Crystal record: Hg2SnGeAs4 (I-4)

The starting structure is a calculated one from the Open Quantum Materials Database.

How was it computed?
Structure relaxed by r2SCAN in the program VASP. Relaxed separately: PBEsol (VASP), the machine-learned potential MACE-MPA-0+D3(BJ) and BEEF-vdW (VASP).

Computing times, on virtual CPUs of a shared Intel Xeon server
Method | k-points | One run
r2SCAN (VASP) | 6×6×6 | not given
r2SCAN (GPAW) | 6×6×6 | 11 min on 8 CPUs
PBEsol (VASP) | 6×6×6 | not given
BEEF-vdW (VASP) | 6×6×6 | not given
SCAN (VASP) | 6×6×6 | not given
HSE06 (VASP) | 3×3×3 | not given
HSE12s (VASP) | 3×3×3 | not given
MACE-MPA-0+D3(BJ) | n/a | under 1 s on 1 CPU
One run is the wall time to compute the 8-atom cell from scratch, at fixed geometry with those k-points, plus any analysis of its bands, orbitals and charges, which differs between methods.

BEEF-vdW is a GGA with nonlocal correlation for dispersion forces, fitted with surface chemistry in mind.

Where are the atoms?
data_Hg2SnGeAs4
_symmetry_space_group_name_H-M 'I-4'
_symmetry_Int_Tables_number 82
_cell_length_a 6.062
_cell_length_b 6.062
_cell_length_c 11.749
_cell_angle_alpha 90
_cell_angle_beta 90
_cell_angle_gamma 90
loop_
_atom_site_label
_atom_site_fract_x
_atom_site_fract_y
_atom_site_fract_z
Ge1 0 0.5 0.25
As1 0.2344 0.2638 0.3695
Sn1 0 0 0.5
Hg1 0 0 0
Hg2 0.5 0 0.25

Sn has 4 As at 2.63 Å; Hg has 4 As at 2.64 to 2.67 Å; Ge has 4 As at 2.46 Å.

What does the calculation predict?
Method | Formation energy (eV/atom) | Volume per atom (Å³)
r2SCAN | −0.024 | 26.98
PBEsol | 0.021 | 26.69
MACE-MPA-0+D3(BJ) | 0.068 | 26.97
BEEF-vdW | 0.075 | 28.93

It has no band gap in r2SCAN.

What is known of its stability?
At 0 K, MACE-MPA-0+D3(BJ) finds a vibration that is very soft or unstable.